Relaxed structures: TiCo4Al3

Biaxial strain was applied to TiCo4Al3 in the (110) plane. Positive strain is tensile. The atoms and the rest of the lattice relaxed, so that the only stress is the imposed one.

TiCo4Al3 (P4/mmm), -2.4% biaxial strain in the (110) plane, relaxed in r2SCAN (VASP):
{"group": "Cmmm", "cell": {"a": 7.798, "b": 8.123, "c": 2.852}, "sites": [["Al", "2a", 0, 0, 0], ["Al", "4e", 0.25, 0.25, 0], ["Co", "4h", 0.25, 0.5, 0.5], ["Co", "4j", 0, 0.2491, 0.5], ["Ti", "2b", 0, 0.5, 0]]}

TiCo4Al3 (P4/mmm), -2.4% biaxial strain in the (110) plane, relaxed in PBEsol (VASP):
{"group": "Cmmm", "cell": {"a": 7.774, "b": 8.107, "c": 2.852}, "sites": [["Al", "2b", 0, 0.5, 0], ["Al", "4e", 0.25, 0.25, 0], ["Co", "4h", 0.2491, 0, 0.5], ["Co", "4j", 0, 0.2505, 0.5], ["Ti", "2a", 0, 0, 0]]}

TiCo4Al3 (P4/mmm), -1.2% biaxial strain in the (110) plane, relaxed in r2SCAN (VASP):
{"group": "Cmmm", "cell": {"a": 7.893, "b": 8.055, "c": 2.887}, "sites": [["Al", "2a", 0, 0, 0], ["Al", "4e", 0.25, 0.25, 0], ["Co", "4h", 0.25, 0, 0.5], ["Co", "4j", 0, 0.2496, 0.5], ["Ti", "2b", 0, 0.5, 0]]}

TiCo4Al3 (P4/mmm), -1.2% biaxial strain in the (110) plane, relaxed in PBEsol (VASP):
{"group": "Cmmm", "cell": {"a": 7.87, "b": 8.035, "c": 2.887}, "sites": [["Al", "2a", 0, 0, 0], ["Al", "4e", 0.25, 0.25, 0], ["Co", "4h", 0.2493, 0.5, 0.5], ["Co", "4j", 0, 0.2501, 0.5], ["Ti", "2b", 0, 0.5, 0]]}

TiCo4Al3 (P4/mmm), +1.2% biaxial strain in the (110) plane, relaxed in r2SCAN (VASP):
{"group": "Cmmm", "cell": {"a": 7.924, "b": 8.085, "c": 2.957}, "sites": [["Al", "2b", 0, 0.5, 0], ["Al", "4e", 0.25, 0.25, 0], ["Co", "4h", 0.2498, 0, 0.5], ["Co", "4j", 0, 0.2501, 0.5], ["Ti", "2a", 0, 0, 0]]}

TiCo4Al3 (P4/mmm), +1.2% biaxial strain in the (110) plane, relaxed in PBEsol (VASP):
{"group": "Cmmm", "cell": {"a": 7.896, "b": 8.061, "c": 2.957}, "sites": [["Al", "2b", 0, 0.5, 0], ["Al", "4e", 0.25, 0.25, 0], ["Co", "4h", 0.2491, 0, 0.5], ["Co", "4j", 0, 0.2496, 0.5], ["Ti", "2a", 0, 0, 0]]}

TiCo4Al3 (P4/mmm), +2.4% biaxial strain in the (110) plane, relaxed in r2SCAN (VASP):
{"group": "Cmmm", "cell": {"a": 7.857, "b": 8.181, "c": 2.992}, "sites": [["Al", "2b", 0, 0.5, 0], ["Al", "4e", 0.25, 0.25, 0], ["Co", "4h", 0.2496, 0, 0.5], ["Co", "4j", 0, 0.2501, 0.5], ["Ti", "2a", 0, 0, 0]]}

TiCo4Al3 (P4/mmm), +2.4% biaxial strain in the (110) plane, relaxed in PBEsol (VASP):
{"group": "Cmmm", "cell": {"a": 7.825, "b": 8.156, "c": 2.993}, "sites": [["Al", "2a", 0, 0, 0], ["Al", "4e", 0.25, 0.25, 0], ["Co", "4h", 0.2487, 0.5, 0.5], ["Co", "4j", 0, 0.2502, 0.5], ["Ti", "2b", 0, 0.5, 0]]}

TiCo4Al3 (P4/mmm), +2.4% biaxial strain in the (110) plane, other dimensions held, relaxed in r2SCAN (VASP):
{"group": "Cmmm", "cell": {"a": 7.989, "b": 8.181, "c": 2.992}, "sites": [["Al", "2b", 0, 0.5, 0], ["Al", "4e", 0.25, 0.25, 0], ["Co", "4h", 0.2495, 0, 0.5], ["Co", "4j", 0, 0.2498, 0.5], ["Ti", "2a", 0, 0, 0]]}

TiCo4Al3 (P4/mmm), +2.4% biaxial strain in the (110) plane, other dimensions held, relaxed in PBEsol (VASP):
{"group": "Cmmm", "cell": {"a": 7.965, "b": 8.156, "c": 2.993}, "sites": [["Al", "2b", 0, 0.5, 0], ["Al", "4e", 0.25, 0.25, 0], ["Co", "4h", 0.2487, 0, 0.5], ["Co", "4j", 0, 0.2493, 0.5], ["Ti", "2a", 0, 0, 0]]}
